Crystal record: In2Ga3P5 (Imm2)

The starting structure is that of GaP (F-43m), with 2/5 of the Ga replaced by In in one ordered arrangement.

VASP relaxed the cell in PBE, with PBE PAW potentials (P, Ga_d, In_d), a 450 eV cutoff, Gaussian smearing of 0.02 eV. That geometry also served for the hybrid PBE0@PBE (GPAW). A copy was also relaxed with the machine-learned potential PET-OMAD-S.

Computing times, on virtual CPUs of a shared server
Method | k-points | One run
PBE (VASP) | 6×6×6 | not given
PBE0@PBE (GPAW) | 4×4×4 | 18 min on 4 CPUs
PET-OMAD-S | n/a | under 1 s on 1 CPU
One run is the wall time to compute the 10-atom cell from scratch, at fixed geometry with those k-points, plus any analysis of its bands, orbitals and charges, which differs between methods.

The formation energy's elemental references include orthorhombic P.

The crystal is orthorhombic, Imm2 (No. 44), with a = 4.014 Å, b = 20.161 Å, c = 5.674 Å. Its sites are P 4d (0, 0.3064, 0.226), 4d (0, 0.0933, 0.265), 2b (0, 1/2, 0.263); Ga 4d (0, 0.4061, 0.002), 2a (0, 0, 0.004); In 4d (0, 0.1965, 0.999). In has 4 P at 2.54 to 2.57 Å; Ga has 4 P at 2.38 to 2.43 Å.

Band gap (eV): PBE gives 0.89, PBE0@PBE gives 2.28
Formation energy (eV/atom): PBE gives −0.327, PET-OMAD-S gives −0.306
Volume per atom (Å³): PBE gives 22.96, PET-OMAD-S gives 22.10
Bulk modulus (GPa): PBE gives 68, PET-OMAD-S gives 72
Harmonic-mean electron mass (m_e): PBE gives 0.072
Harmonic-mean hole mass (m_e): PBE gives 0.18
Shear modulus (GPa): PBE gives 41, PET-OMAD-S gives 37
Highest TO phonon at Γ (cm⁻¹): PBE gives 354, PET-OMAD-S gives 359

In PBE the gap is direct; the valence edge is mainly P p; the conduction edge is mainly P s and Ga s.

At 0 K, PBE finds no imaginary vibration at the zone centre.